Relaxed structures: LaMnAl6

In LaMnAl6, the spins of the Mn atoms were started parallel, alternating in sign from one plane of Mn to the next, or absent. Indices refer to the conventional cell of the ordered crystal (P4/mmm). The atoms, the lattice and the sizes of the moments relaxed in each state.

LaMnAl6 (P4/mmm), spins ferromagnetic, relaxed in r2SCAN (our DFT code):
{"group": "P4/mmm", "cell": {"a": 4.273, "c": 8.581}, "sites": [["Al", "2h", 0.5, 0.5, 0.1469], ["Al", "4i", 0, 0.5, 0.3326], ["La", "1a", 0, 0, 0], ["Mn", "1b", 0, 0, 0.5]]}

LaMnAl6 (P4/mmm), spins ferromagnetic, relaxed in PBEsol (our DFT code):
{"group": "P4/mmm", "cell": {"a": 4.216, "c": 8.538}, "sites": [["Al", "2h", 0.5, 0.5, 0.1458], ["Al", "4i", 0, 0.5, 0.3364], ["La", "1a", 0, 0, 0], ["Mn", "1b", 0, 0, 0.5]]}

LaMnAl6 (P4/mmm), spins ferromagnetic, relaxed in LDA (VASP):
{"group": "P4/mmm", "cell": {"a": 4.184, "c": 8.432}, "sites": [["Al", "2h", 0.5, 0.5, 0.1465], ["Al", "4i", 0, 0.5, 0.3393], ["La", "1a", 0, 0, 0], ["Mn", "1b", 0, 0, 0.5]]}

LaMnAl6 (P4/mmm), spins alternating (001) planes, relaxed in r2SCAN (our DFT code):
{"group": "P4/mmm", "cell": {"a": 4.25, "c": 8.672}, "sites": [["Al", "2h", 0.5, 0.5, 0.1459], ["Al", "4i", 0, 0.5, 0.3321], ["La", "1a", 0, 0, 0], ["Mn", "1b", 0, 0, 0.5]]}

LaMnAl6 (P4/mmm), spins alternating (001) planes, relaxed in PBEsol (our DFT code):
{"group": "P4/mmm", "cell": {"a": 4.202, "c": 8.6}, "sites": [["Al", "2h", 0.5, 0.5, 0.1452], ["Al", "4i", 0, 0.5, 0.3359], ["La", "1a", 0, 0, 0], ["Mn", "1b", 0, 0, 0.5]]}

LaMnAl6 (started in P4/mmm), spins alternating (100) planes, relaxed in r2SCAN (our DFT code):
{"group": "Pmmm", "cell": {"a": 4.274, "b": 4.3, "c": 8.537}, "sites": [["Al", "2r", 0, 0.5, 0.3354], ["Al", "2s", 0.5, 0, 0.3325], ["Al", "2t", 0.5, 0.5, 0.1475], ["La", "1a", 0, 0, 0], ["Mn", "1c", 0, 0, 0.5]]}

LaMnAl6 (started in P4/mmm), spins alternating (100) planes, relaxed in PBEsol (our DFT code):
{"group": "Pmmm", "cell": {"a": 4.201, "b": 4.245, "c": 8.509}, "sites": [["Al", "2r", 0, 0.5, 0.3404], ["Al", "2s", 0.5, 0, 0.336], ["Al", "2t", 0.5, 0.5, 0.1463], ["La", "1a", 0, 0, 0], ["Mn", "1c", 0, 0, 0.5]]}

LaMnAl6 (P4/mmm), spins alternating (110) planes, relaxed in r2SCAN (our DFT code):
{"group": "P4/mmm", "cell": {"a": 4.329, "c": 8.388}, "sites": [["Al", "2h", 0.5, 0.5, 0.1495], ["Al", "4i", 0, 0.5, 0.3361], ["La", "1a", 0, 0, 0], ["Mn", "1b", 0, 0, 0.5]]}

LaMnAl6 (P4/mmm), spins alternating (110) planes, relaxed in PBEsol (our DFT code):
{"group": "P4/mmm", "cell": {"a": 4.237, "c": 8.444}, "sites": [["Al", "2h", 0.5, 0.5, 0.1475], ["Al", "4i", 0, 0.5, 0.34], ["La", "1a", 0, 0, 0], ["Mn", "1b", 0, 0, 0.5]]}

LaMnAl6 (P4/mmm), no spin, relaxed in r2SCAN (our DFT code):
{"group": "P4/mmm", "cell": {"a": 4.244, "c": 8.425}, "sites": [["Al", "2h", 0.5, 0.5, 0.148], ["Al", "4i", 0, 0.5, 0.344], ["La", "1a", 0, 0, 0], ["Mn", "1b", 0, 0, 0.5]]}

LaMnAl6 (P4/mmm), no spin, relaxed in PBEsol (our DFT code):
{"group": "P4/mmm", "cell": {"a": 4.206, "c": 8.439}, "sites": [["Al", "2h", 0.5, 0.5, 0.1468], ["Al", "4i", 0, 0.5, 0.3435], ["La", "1a", 0, 0, 0], ["Mn", "1b", 0, 0, 0.5]]}

LaMnAl6 (P4/mmm), no spin, relaxed in LDA (VASP):
{"group": "P4/mmm", "cell": {"a": 4.176, "c": 8.381}, "sites": [["Al", "2h", 0.5, 0.5, 0.1468], ["Al", "4i", 0, 0.5, 0.3436], ["La", "1a", 0, 0, 0], ["Mn", "1b", 0, 0, 0.5]]}
